Relaxed structures: Mo2N

Films of Mo2N with (10-11) faces were cut to different thicknesses. Each has the bulk's composition, and bare surfaces. The in-plane lattice was held at the bulk's, and all atoms relaxed.

Mo2N (R-3m), relaxed in LDA (Quantum ESPRESSO):
{"group": "R-3m", "cell": {"a": 2.858, "c": 14.689}, "sites": [["Mo", "6c", 0, 0, 0.2432], ["N", "3a", 0, 0, 0]]}

The (10-11) surface of Mo2N (R-3m), 4.9 Å film, relaxed in LDA (Quantum ESPRESSO):
6
Lattice="5.167 0 0 -0.7905 2.7467 0 0 0 16.6344" pbc="T T F"
Mo 3.43 2.474 6.782
N 0.013 1.491 6.962
Mo 1.737 0.5 7.606
Mo 4.22 1.215 9.029
N 0.777 0.224 9.673
Mo 1.737 1.987 9.852

The (10-11) surface of Mo2N (R-3m), 7.3 Å film, relaxed in LDA (Quantum ESPRESSO):
9
Lattice="5.167 0 0 -0.7905 2.7467 0 0 0 19.0794" pbc="T T F"
Mo 3.389 2.463 6.747
N -0.036 1.477 7.029
Mo 1.736 0.5 7.611
Mo 4.198 1.208 8.992
N 0.791 0.228 9.54
Mo 1.76 1.994 10.087
Mo 4.221 2.702 11.469
N 0.826 1.725 12.05
Mo 2.569 0.739 12.332

The (10-11) surface of Mo2N (R-3m), 9.8 Å film, relaxed in LDA (Quantum ESPRESSO):
12
Lattice="5.167 0 0 -0.7905 2.7467 0 0 0 21.5244" pbc="T T F"
Mo 3.404 2.467 6.749
N -0.021 1.481 7.036
Mo 1.749 0.503 7.641
Mo 4.205 1.21 8.981
N 0.791 0.228 9.56
Mo 1.785 2.001 10.074
Mo 4.173 2.688 11.45
N 0.79 1.715 11.965
Mo 2.544 0.732 12.544
Mo -0.168 1.439 13.884
N 1.602 0.461 14.488
Mo 2.554 2.222 14.775

The (10-11) surface of Mo2N (R-3m), 12.2 Å film, relaxed in LDA (Quantum ESPRESSO):
15
Lattice="5.167 0 0 -0.7905 2.7467 0 0 0 23.9694" pbc="T T F"
Mo 3.399 2.465 6.743
N -0.021 1.481 7.041
Mo 1.747 0.503 7.651
Mo 4.194 1.207 8.976
N 0.784 0.226 9.562
Mo 1.774 1.998 10.103
Mo 4.176 2.689 11.441
N 0.791 1.715 11.985
Mo 2.572 0.74 12.528
Mo -0.193 1.432 13.866
N 1.588 0.457 14.408
Mo 2.554 2.222 14.993
Mo 0.624 0.18 16.319
N 1.602 1.948 16.929
Mo 3.349 0.964 17.227
